Crystal record: Ag2BiAsSnS6 (P312)

This crystal was modelled from K2As2SnS6 (P-3) by replacing 50% of the As by Bi in an ordered pattern, then replacing K by Ag.

How was it computed?
Structure relaxed by r2SCAN in the program VASP. Relaxed separately: LDA (VASP) and the machine-learned potential MACE-MPA-0.

Computing times, on virtual CPUs of a shared server
Method | k-points | One run
r2SCAN (VASP) | 6×6×5 | not given
r2SCAN (GPAW) | 6×6×5 | 8.7 min on 8 CPUs
LDA (VASP) | 6×6×5 | not given
MACE-MPA-0 | n/a | under 1 s on 1 CPU
One run is the wall time to compute the 11-atom cell from scratch, at fixed geometry with those k-points, plus any analysis of its bands, orbitals and charges, which differs between methods.

A machine-learned potential finds that this structure, once disturbed, distorts and gains at least 45 meV per atom. The density of states is a broadened average over interpolated bands, and can be 20% or more from the value at the Fermi level itself. Spin-orbit coupling is left out of the properties listed below, though the crystal holds Bi. The formation energy's elemental references include the S8 molecule.

What does the calculation predict?
Property | Method and value
Band gap (eV) | r2SCAN gives 0.11, LDA gives 0.00
Formation energy (eV/atom) | r2SCAN gives −0.215, LDA gives −0.257, MACE-MPA-0 gives −0.152
Volume per atom (Å³) | r2SCAN gives 21.99, LDA gives 20.58, MACE-MPA-0 gives 22.49
Density of states within 0.4 eV of E_F (states/eV per atom) | LDA gives 0.12

What is known of its stability?
At 0 K, MACE-MPA-0 finds it unstable, with imaginary vibration at the zone centre (down to 74i cm⁻¹).

Where are the atoms?
data_Ag2BiAsSnS6
_symmetry_space_group_name_H-M 'P312'
_symmetry_Int_Tables_number 149
_cell_length_a 6.544
_cell_length_b 6.544
_cell_length_c 6.523
_cell_angle_alpha 90
_cell_angle_beta 90
_cell_angle_gamma 120
loop_
_atom_site_label
_atom_site_fract_x
_atom_site_fract_y
_atom_site_fract_z
S1 0.3332 0.0228 0.2365
Ag1 0.3333 0.6667 0.5
Ag2 0.6667 0.3333 0.5
Bi1 0.3333 0.6667 0
As1 0.6667 0.3333 0
Sn1 0 0 0